VNbTaO6 (P42nm)

This crystal was built from VHfTaO6 (P42nm) by replacing Hf by Nb.

Method
We optimised the atoms and lattice with plane-wave r2SCAN in VASP, keeping the symmetry. We then ran the hybrid HSE06 (VASP) on the result. For comparison we relaxed it with PBEsol (VASP).

Computing times, on virtual CPUs of a shared Intel Xeon server
Method | k-points | One run
r2SCAN (VASP) | 7×7×4 | 3.9 min on 12 CPUs
PBEsol (VASP) | 7×7×4 | 1.9 min on 12 CPUs
SCAN+rVV10 (VASP) | 7×7×4 | 6.9 min on 6 CPUs
HSE06 (VASP) | 4×4×2 | 44 min on 16 CPUs
One run is the wall time to compute the 18-atom cell from scratch, at fixed geometry with those k-points, plus any analysis of its bands, orbitals and charges, which differs between methods.

The density of states is a broadened average over interpolated bands, and can be 20% or more from the value at the Fermi level itself. Bulk VNbTaO6 was computed with parallel spins. At its relaxed geometry under PBEsol, one antiparallel start ends about 25 meV per magnetic atom lower, so the moment, gap and stability given are not the ground state's.

Structure
{"space_group": "P42nm (No. 102)", "abc_angstrom": [4.774, 4.774, 9.09], "angles": [90, 90, 90], "sites": [["O", "4c", 0.2017, 0.2017, 0.4964], ["O", "4c", 0.1904, 0.1904, 0.1698], ["O", "4c", 0.2045, 0.2045, 0.8418], ["V", "2a", 0, 0, 0.6709], ["Nb", "2a", 0, 0, 0.9979], ["Ta", "2a", 0, 0, 0.3378]]}

Stability
At 0 K, the machine-learned potential SevenNet-l3i5 finds no imaginary vibration in a supercell of 72 atoms.

Properties
Band gap (eV): r2SCAN gives 0.04, HSE06 gives 0.86, PBEsol gives 0.00
Formation energy (eV/atom): r2SCAN gives −2.937, PBEsol gives −2.676
Spin moment per atom (μB): r2SCAN gives 0.33, HSE06 gives 0.33, PBEsol gives 0.31
Volume per atom (Å³): r2SCAN gives 11.51, PBEsol gives 11.25
Density of states within 0.4 eV of E_F (states/eV per atom): PBEsol gives 0.42

The r2SCAN gap is so narrow that the bands may be crossed or inverted. PBEsol+DMFT in the program w2dynamics has no result, as it moved more charge than its fixed density allows.